Computed properties of Sr2CaBN3 (P4/mmm)

The starting structure is a calculated one, made by putting other elements into a structure from the Materials Project or the Crystallography Open Database and relaxing it with the learned potential PET-OMat.

Structure relaxed by r2SCAN in our DFT code. Also run on that structure: the hybrid HSE06 (VASP) and RPA@r2SCAN (VASP). Relaxed separately: PBEsol (VASP).

Computing times, on virtual CPUs of a shared AMD EPYC server
Method | k-points | One run
r2SCAN (our DFT code) | 11×11×5 | 43 s on 1 CPU
r2SCAN (VASP) | 11×11×5 | not given
PBEsol (VASP) | 11×11×5 | not given
rSCAN (GPAW) | 11×11×5 | not given
HSE06 (VASP) | 10×10×6 | not given
r2SCANh (VASP) | 6×6×3 | not given
RPA@r2SCAN (VASP) | n/a | not given
One run is the wall time to compute the 7-atom cell from scratch, at fixed geometry with those k-points, plus any analysis of its bands, orbitals and charges, which differs between methods. HSE06 (VASP) takes its exact exchange from every second k-point along each axis. The RPA's time for a cell covers about twenty starts of its program, on the primitive cell and several k-meshes, which count as one run.

The RPA's numerical error is about 5 meV per atom in a crystal with a clear gap and 15 in one without, or at times three times that, so it doesn't resolve smaller differences.

The crystal is tetragonal (P4/mmm). Its primitive cell in extended XYZ format, in Å:
7
Lattice="3.7159 0 0 0 3.7159 0 0 0 8.3782" pbc="T T T"
B 1.858 1.858 4.189
N 0 0 0
N 1.858 1.858 2.842
N 1.858 1.858 5.537
Ca 1.858 1.858 0
Sr 0 0 2.388
Sr 0 0 5.991

Sr has 5 N at 2.39 to 2.67 Å; Ca has 6 N at 2.63 to 2.84 Å.

At 0 K, BEEF-vdW in the program VASP finds it unstable, with imaginary vibration at the zone centre (down to 51i cm⁻¹).

Property | r2SCAN | HSE06 | PBEsol | RPA@r2SCAN
Band gap (eV) | 1.23 | 1.72 | 0.83 | n/a
Formation energy (eV/atom) | −1.147 | n/a | −1.058 | −1.075
Volume per atom (Å³) | 16.53 | n/a | 16.20 | n/a
Harmonic-mean electron mass (m_e) | 0.325 | n/a | 0.290 | n/a
Harmonic-mean hole mass (m_e) | 0.67 | n/a | 0.62 | n/a

In r2SCAN the gap is nearly direct; the valence edge is mainly N p; the conduction edge is mainly Sr s and N s.